Relaxed structures: TlIrCrO6

One point defect at a time was put into TlIrCrO6: F interstitial; Cu interstitial. The perfect cell has 27 atoms. Its lattice was held, and the atoms relaxed.

TlIrCrO6 (P312), spin-polarized, relaxed in PBEsol (doubtful):
{"group": "P312", "cell": {"a": 5.082, "c": 4.76}, "sites": [["Cr", "1d", "1/3", "2/3", 0.5], ["Ir", "1f", "2/3", "1/3", 0.5], ["O", "6l", 0.0097, 0.3778, 0.7184], ["Tl", "1a", 0, 0, 0]]}

TlIrCrO6 (P312), spin-polarized, relaxed in r2SCAN (doubtful):
{"group": "P312", "cell": {"a": 5.088, "c": 4.737}, "sites": [["Cr", "1d", "1/3", "2/3", 0.5], ["Ir", "1f", "2/3", "1/3", 0.5], ["O", "6l", 0.0036, 0.3693, 0.722], ["Tl", "1a", 0, 0, 0]]}

A neutral F interstitial in TlIrCrO6 (P312), 27-atom cell, spin-polarized, relaxed in PBEsol:
{"group": "R32", "cell": {"a": 8.803, "c": 14.28}, "sites": [["Cr", "9e", 0, 0.3384, 0.5], ["F", "3b", 0, 0, 0.5], ["Ir", "9e", 0, 0.666, 0.5], ["O", "18f", 0.0613, 0.5277, 0.0912], ["O", "18f", 0.082, 0.5353, 0.759], ["O", "18f", 0.0859, 0.5384, 0.4277], ["Tl", "3a", 0, 0, 0], ["Tl", "6c", 0, 0, 0.3406]]}

A neutral Cu interstitial in TlIrCrO6 (P312), 27-atom cell, spin-polarized, relaxed in PBEsol (doubtful):
{"group": "R32", "cell": {"a": 8.803, "c": 14.28}, "sites": [["Cr", "3b", 0, 0, 0.5], ["Cr", "6c", 0, 0, 0.1819], ["Cu", "3a", 0, 0, 0], ["Ir", "9e", 0, 0.3363, 0.5], ["O", "18f", 0.0799, 0.2031, 0.4274], ["O", "18f", 0.0862, 0.2081, 0.7544], ["O", "18f", 0.0936, 0.2028, 0.097], ["Tl", "9d", 0, 0.6522, 0]]}

A neutral Cu interstitial in TlIrCrO6 (P312), 27-atom cell, spin-polarized, relaxed in r2SCAN (doubtful):
{"group": "R32", "cell": {"a": 8.813, "c": 14.211}, "sites": [["Cr", "3b", 0, 0, 0.5], ["Cr", "6c", 0, 0, 0.1824], ["Cu", "3a", 0, 0, 0], ["Ir", "9e", 0, 0.3369, 0.5], ["O", "18f", 0.0829, 0.2076, 0.4265], ["O", "18f", 0.0889, 0.2138, 0.7524], ["O", "18f", 0.0946, 0.2047, 0.0957], ["Tl", "9d", 0, 0.6517, 0]]}
